Relaxed structures: LaRhGa

Films of LaRhGa with (100) faces were cut to different thicknesses. Each has the bulk's composition, and bare surfaces. Indices refer to the conventional cell of the ordered crystal (P4/nmm). The in-plane lattice was held at the bulk's, and all atoms relaxed.

LaRhGa (P4/nmm), relaxed in r2SCAN+D3(BJ)+SOC:
{"group": "P4/nmm", "origin": 2, "cell": {"a": 4.312, "c": 7.1}, "sites": [["Ga", "2c", 0.25, 0.25, 0.1881], ["La", "2c", 0.25, 0.25, 0.6887], ["Rh", "2a", 0.25, 0.75, 0]]}

The (100) surface of LaRhGa (P4/nmm), 4.3 Å film, relaxed in r2SCAN:
6
Lattice="4.3342 0 0 0 7.187 0 0 0 15.1421" pbc="T T F"
Ga 2.167 5.778 6.316
La 2.167 1.841 6.497
Rh 0 7.038 6.628
Rh 2.167 0.149 8.514
La 0 5.346 8.646
Ga 0 1.409 8.826

The (100) surface of LaRhGa (P4/nmm), 4.3 Å film, relaxed in PBEsol:
6
Lattice="4.2846 0 0 0 7.0819 0 0 0 15.1421" pbc="T T F"
Ga 2.142 5.683 6.303
La 2.142 1.833 6.505
Rh 0 6.977 6.628
Rh 2.142 0.105 8.514
La 0 5.249 8.637
Ga 0 1.399 8.839

The (100) surface of LaRhGa (P4/nmm), 4.3 Å film, relaxed in r2SCAN+D3(BJ)+SOC:
6
Lattice="4.3123 0 0 0 7.0979 0 0 0 15.1421" pbc="T T F"
Ga 2.156 5.682 6.324
La 2.156 1.842 6.478
Rh 0 6.953 6.626
Rh 2.156 0.144 8.516
La 0 5.256 8.664
Ga 0 1.416 8.818

The (100) surface of LaRhGa (P4/nmm), 6.4 Å film, relaxed in r2SCAN:
9
Lattice="4.3342 0 0 0 7.187 0 0 0 17.2843" pbc="T T F"
La 2.167 1.854 6.309
Ga 2.167 5.903 6.444
Rh 0 0.025 6.76
Rh 2.167 0.228 8.642
Ga 0 1.693 8.642
La 0 4.942 8.642
Rh 0 0.025 10.525
Ga 2.167 5.903 10.841
La 2.167 1.854 10.975

The (100) surface of LaRhGa (P4/nmm), 6.4 Å film, relaxed in PBEsol:
9
Lattice="4.2846 0 0 0 7.0819 0 0 0 17.2843" pbc="T T F"
La 2.142 1.854 6.343
Ga 2.142 5.783 6.436
Rh 0 0.028 6.759
Rh 2.142 0.206 8.642
Ga 0 1.688 8.642
La 0 4.877 8.642
Rh 0 0.028 10.525
Ga 2.142 5.783 10.849
La 2.142 1.854 10.941

The (100) surface of LaRhGa (P4/nmm), 6.4 Å film, relaxed in r2SCAN+D3(BJ)+SOC:
9
Lattice="4.3123 0 0 0 7.0979 0 0 0 17.2843" pbc="T T F"
La 2.156 1.863 6.3
Ga 2.156 5.809 6.414
Rh 0 0.028 6.724
Rh 2.156 0.202 8.642
Ga 0 1.655 8.642
La 0 4.893 8.642
Rh 0 0.028 10.56
Ga 2.156 5.809 10.87
La 2.156 1.863 10.985

The (100) surface of LaRhGa (P4/nmm), 8.6 Å film, relaxed in r2SCAN:
12
Lattice="4.3342 0 0 0 7.187 0 0 0 19.4264" pbc="T T F"
La 2.167 1.744 6.317
Ga 2.167 5.848 6.323
Rh 0 7.132 6.693
La 0 4.924 8.482
Rh 2.167 0.068 8.679
Ga 0 1.443 8.706
Ga 2.167 5.744 10.721
Rh 0 7.119 10.747
La 2.167 2.263 10.945
Rh 2.167 0.055 12.733
Ga 0 1.339 13.103
La 0 5.443 13.11

The (100) surface of LaRhGa (P4/nmm), 8.6 Å film, relaxed in PBEsol:
12
Lattice="4.2846 0 0 0 7.0819 0 0 0 19.4264" pbc="T T F"
La 2.142 1.762 6.377
Ga 2.142 5.752 6.353
Rh 0 7.051 6.728
La 0 4.833 8.502
Rh 2.142 0.069 8.696
Ga 0 1.476 8.724
Ga 2.142 5.606 10.702
Rh 0 7.013 10.731
La 2.142 2.249 10.925
Rh 2.142 0.031 12.698
La 0 5.32 13.049
Ga 0 1.33 13.074

The (100) surface of LaRhGa (P4/nmm), 8.6 Å film, relaxed in r2SCAN+D3(BJ)+SOC:
12
Lattice="4.3123 0 0 0 7.0979 0 0 0 19.4264" pbc="T T F"
La 2.156 1.755 6.309
Ga 2.156 5.756 6.319
Rh 0 7.049 6.687
La 0 4.848 8.485
Rh 2.156 0.062 8.677
Ga 0 1.439 8.703
Ga 2.156 5.658 10.724
Rh 0 7.036 10.749
La 2.156 2.25 10.941
Rh 2.156 0.049 12.74
Ga 0 1.342 13.107
La 0 5.343 13.117

The (100) surface of LaRhGa (P4/nmm), 10.7 Å film, relaxed in r2SCAN:
15
Lattice="4.3342 0 0 0 7.187 0 0 0 21.5685" pbc="T T F"
La 2.167 1.77 6.234
Ga 2.167 5.872 6.293
Rh 0 7.154 6.646
La 0 5.04 8.51
Ga 0 1.479 8.642
Rh 2.167 0.117 8.654
Rh 0 0.077 10.784
La 2.167 2.311 10.784
Ga 2.167 5.927 10.784
Rh 2.167 0.117 12.914
Ga 0 1.479 12.927
La 0 5.04 13.059
Rh 0 7.154 14.922
La 2.167 1.77 15.335
Ga 2.167 5.872 15.276

The (100) surface of LaRhGa (P4/nmm), 10.7 Å film, relaxed in PBEsol:
15
Lattice="4.2846 0 0 0 7.0819 0 0 0 21.5685" pbc="T T F"
La 2.142 1.775 6.318
Ga 2.142 5.755 6.344
Rh 0 7.05 6.698
La 0 4.937 8.566
Rh 2.142 0.107 8.678
Ga 0 1.5 8.671
Rh 0 0.076 10.784
La 2.142 2.308 10.784
Ga 2.142 5.795 10.784
Rh 2.142 0.107 12.89
Ga 0 1.5 12.898
La 0 4.937 13.002
Rh 0 7.05 14.87
Ga 2.142 5.755 15.224
La 2.142 1.775 15.251

The (100) surface of LaRhGa (P4/nmm), 10.7 Å film, relaxed in r2SCAN+D3(BJ)+SOC:
15
Lattice="4.3123 0 0 0 7.0979 0 0 0 21.5685" pbc="T T F"
La 2.156 1.78 6.228
Ga 2.156 5.781 6.296
Rh 0 7.07 6.646
La 0 4.955 8.523
Ga 0 1.475 8.643
Rh 2.156 0.108 8.657
Rh 0 0.074 10.784
La 2.156 2.298 10.784
Ga 2.156 5.831 10.784
Rh 2.156 0.108 12.912
Ga 0 1.475 12.926
La 0 4.955 13.045
Rh 0 7.07 14.922
La 2.156 1.78 15.341
Ga 2.156 5.781 15.272
